CsMgTlCl6 (P312)

The starting structure is a calculated one from the Alexandria database (agm005073939).

How was it computed?
Our DFT code relaxed the cell in HSE06, with our DFT code's soft PAW datasets, plane waves to 420 eV, Gaussian smearing of 0.02 eV. That geometry also served for r2SCAN+SOC (our DFT code) and the hybrid HISS+SOC (our DFT code). A copy was also relaxed with r2SCAN (our DFT code).

Computing times, on virtual CPUs of a shared AMD EPYC server
Method | k-points | One run
HSE06 (our DFT code) | 5×5×4 | 63 s on 4 CPUs
HSE06 (VASP) | 3×3×2 | not given
r2SCAN (our DFT code) | 5×5×4 | 52 s on 1 CPU
r2SCAN+SOC (our DFT code) | 5×5×4 | 51 s on 2 CPUs
HISS+SOC (our DFT code) | 3×3×2 | 3.3 min on 2 CPUs
One run is the wall time to compute the 9-atom cell from scratch, at fixed geometry with those k-points, plus any analysis of its bands, orbitals and charges, which differs between methods. Semilocal runs correct the energies, forces and stresses of HSE06 (VASP) for a coarse k-mesh, and a single run's time leaves them out.

HISS is a doubly range-separated hybrid on PBE, with exact exchange only at middle range.

What does the calculation predict?
Property | Method and value
Band gap (eV) | HSE06 gives 3.76, r2SCAN gives 2.93, r2SCAN+SOC gives 2.98, HISS+SOC gives 4.27
Formation energy (eV/atom) | HSE06 gives −1.518, r2SCAN gives −1.656
Volume per atom (Å³) | HSE06 gives 33.69, r2SCAN gives 33.45
Harmonic-mean electron mass (m_e) | r2SCAN gives 1.205, r2SCAN+SOC gives 1.165

In HSE06 the gap is direct; the valence edge is mainly Cl p; the conduction edge is mainly Tl s and Cl p. HLE16 in the program VASP disagrees on the harmonic-mean electron mass, giving 2.372 m_e.

What is known of its stability?
At 0 K, PBEsol in our DFT code finds no imaginary vibration at the zone centre.

Where are the atoms?
The crystal is trigonal (P312). Its primitive cell in POSCAR format:
CsMgTlCl6
1.0
6.6842 0 0
-3.3421 5.7887 0
0 0 7.8375
Mg Cl Cs Tl
1 6 1 1
Direct
0.6667 0.3333 0.5
0.3801 0.0091 0.3133
0.9909 0.3711 0.3133
0.6289 0.6199 0.3133
0.9909 0.6199 0.6867
0.6289 0.0091 0.6867
0.3801 0.3711 0.6867
0 0 0
0.3333 0.6667 0.5

Cs has 6 Cl at 3.51 Å; Mg has 6 Cl at 2.52 Å; Tl has 6 Cl at 2.60 Å.